Crystal record: In6AlAs2P5 (Cm)

In6AlAs2P5 was modelled from In6AlAs2Sb5 (Cm; itself made from InSb by substitution) by replacing Sb by P.

Method
VASP relaxed the cell in r2SCAN, with PBE PAW potentials (Al, P, As, In_d), a 450 eV cutoff, Gaussian smearing of 0.1 eV. That geometry also served for the hybrid HSE06 (VASP). A copy was also relaxed with PBEsol (GPAW).

Computing times, on virtual CPUs of a shared Intel Xeon server
Method | k-points | One run
r2SCAN (VASP) | 6×6×2 | not given
PBEsol (GPAW) | 6×6×2 | 3.3 min on 6 CPUs
B1WC (VASP) | 3×3×1 | not given
HSE06 (VASP) | 3×3×1 | not given
One run is the wall time to compute the 14-atom cell from scratch, at fixed geometry with those k-points, plus any analysis of its bands, orbitals and charges, which differs between methods.

The formation energy's elemental references include orthorhombic P.

Structure
data_In6AlAs2P5
_symmetry_space_group_name_H-M 'Cm'
_symmetry_Int_Tables_number 8
_cell_length_a 13.842
_cell_length_b 4.166
_cell_length_c 12.506
_cell_angle_alpha 90
_cell_angle_beta 95.72
_cell_angle_gamma 90
loop_
_atom_site_label
_atom_site_fract_x
_atom_site_fract_y
_atom_site_fract_z
Al1 0.9958 0 0.0061
As1 0.1664 0 0.9694
As2 0.8948 0 0.833
In1 0.7076 0 0.8559
In2 0.4309 0 0.716
In3 0.1443 0 0.567
In4 0.8601 0 0.4297
In5 0.5724 0 0.2797
In6 0.2894 0 0.1445
P1 0.6075 0 0.6737
P2 0.3242 0 0.5372
P3 0.0372 0 0.388
P4 0.7531 0 0.2515
P5 0.4663 0 0.0981

Properties
Property | r2SCAN | HSE06 | PBEsol
Band gap (eV) | 1.02 | 1.39 | 0.55
Formation energy (eV/atom) | −0.411 | n/a | −0.251
Volume per atom (Å³) | 25.63 | n/a | 25.26
Harmonic-mean electron mass (m_e) | 0.077 | n/a | 0.048

In r2SCAN the gap is direct; the valence edge is mainly P p and As p; the conduction edge is mainly In s and P s.

Stability
At 0 K, the machine-learned potential SevenNet-0 finds no imaginary vibration in a supercell of 56 atoms.